Relaxed structures: Sc2Ge2Te5

One point defect at a time was put into Sc2Ge2Te5: Sc vacancy; H interstitial. The perfect cell has 36 atoms. Its lattice was held, and the atoms relaxed.

A neutral H interstitial in Sc2Ge2Te5 (P-3m1), 36-atom cell, spin-polarized, relaxed in rev-vdW-DF2 (VASP):
{"group": "P-3m1", "cell": {"a": 8.339, "c": 17.065}, "sites": [["Ge", "2d", "1/3", "2/3", 0.1031], ["Ge", "6i", 0.1666, 0.3333, 0.8985], ["H", "1b", 0, 0, 0.5], ["Sc", "2c", 0, 0, 0.3236], ["Sc", "6i", 0.0006, 0.5003, 0.3162], ["Te", "1a", 0, 0, 0], ["Te", "2d", "1/3", "2/3", 0.4053], ["Te", "2d", "1/3", "2/3", 0.7948], ["Te", "3e", 0, 0.5, 0], ["Te", "6i", 0.1653, 0.3305, 0.2066], ["Te", "6i", 0.1699, 0.3398, 0.5931]]}
